Computed properties of Na3Y2InS6 (C2/m)

This crystal was modelled from NaInS2 (R-3m) by replacing 66.7% of the In by Y in an ordered pattern.

How was it computed?
The geometry is from PBEsol (VASP, 450 eV cutoff) under symmetry constraints.

Computing times, on virtual CPUs of a shared server
Method | k-points | One run
PBEsol (VASP) | 5×5×4 | 5 min on 1 CPU
One run is the wall time to compute the 12-atom cell from scratch, at fixed geometry with those k-points, plus any analysis of its bands, orbitals and charges, which differs between methods.

The formation energy's elemental references include the S8 molecule. In PBEsol, the conduction edge lies off the points of symmetry and was only roughly located, which at times puts the electron mass 10% or more off.

Where are the atoms?
{"space_group": "C2/m (No. 12)", "abc_angstrom": [6.732, 11.663, 6.998], "angles": [90, 108.69, 90], "sites": [["Na", "4h", 0, 0.1657, 0.5], ["Na", "2d", 0, 0.5, 0.5], ["S", "8j", 0.2387, 0.1631, 0.2269], ["S", "4i", 0.7494, 0, 0.2255], ["Y", "4g", 0, 0.3332, 0], ["In", "2a", 0, 0, 0]]}

Na has 6 S at 2.86 to 2.93 Å; Y has 6 S at 2.72 Å; In has 6 S at 2.65 to 2.66 Å.

What does the calculation predict?
Property | PBEsol
Band gap (eV) | 1.86
Formation energy (eV/atom) | −1.541
Volume per atom (Å³) | 21.69
Mean static permittivity | 14.5
Bulk modulus (GPa) | 49
Harmonic-mean electron mass (m_e) | 0.547
Harmonic-mean hole mass (m_e) | 0.55
Mean electronic permittivity | 5.74
Shear modulus (GPa) | 30
Debye temperature from elasticity (K) | 345

In PBEsol the gap is indirect; the valence edge is mainly S p; the conduction edge is mainly Y d and In s.

What is known of its stability?
At 0 K, PBEsol finds no imaginary vibration at the zone centre. Its PBEsol energy of mixing from NaInS2 and NaYS2 in the R-3m structure is +23 meV/atom.